Computed properties of Cs2SnBr2ClI3 (Fmm2)

This crystal was derived from Cs2SnCl3I3 (Fmm2; itself made from Cs2SnI6 by substitution) by replacing 66.7% of the Cl by Br in an ordered pattern.

We optimised the atoms and lattice with plane-wave PBE, keeping the symmetry. For comparison we relaxed it with the machine-learned potential PET-OMAD-S.

Computing times, on virtual CPUs of a shared Intel Xeon (Granite Rapids) server
Method | k-points | One run
PBE | 4×4×4 | 2.2 min on 1 CPU
PET-OMAD-S | n/a | under 1 s on 1 CPU
One run is the wall time to compute the 9-atom cell from scratch, at fixed geometry with those k-points, plus any analysis of its bands, orbitals and charges, which differs between methods.

Spin-orbit coupling is left out of the properties listed below, though the crystal holds I. The formation energy's elemental references include the Br2 molecule and the I2 molecule.

Orthorhombic, Fmm2 (No. 42), with a = 11.540 Å, b = 11.709 Å, c = 11.708 Å
Br 8c (0, 0.2715, 0.4944)
Cl 4a (0, 0, 0.7821)
Sn 4a (0, 0, 0.9950)
I 8d (0.2500, 0, 0.4966), 4a (0, 0, 0.2432)
Cs 8b (1/4, 1/4, 0.2488)

Sn has 2 Br at 2.68, 1 Cl at 2.49 and 3 I at 2.89 to 2.91 Å.

Method | Band gap (eV) | Formation energy (eV/atom) | Volume per atom (Å³) | Harmonic-mean electron mass (m_e)
PBE | 0.67 | −1.233 | 43.94 | 0.362
PET-OMAD-S | n/a | −1.257 | 38.95 | n/a

In PBE the gap is direct; the valence edge is mainly I p; the conduction edge is mainly I p and Sn s.

At 0 K, PBE finds a vibration that is very soft or unstable.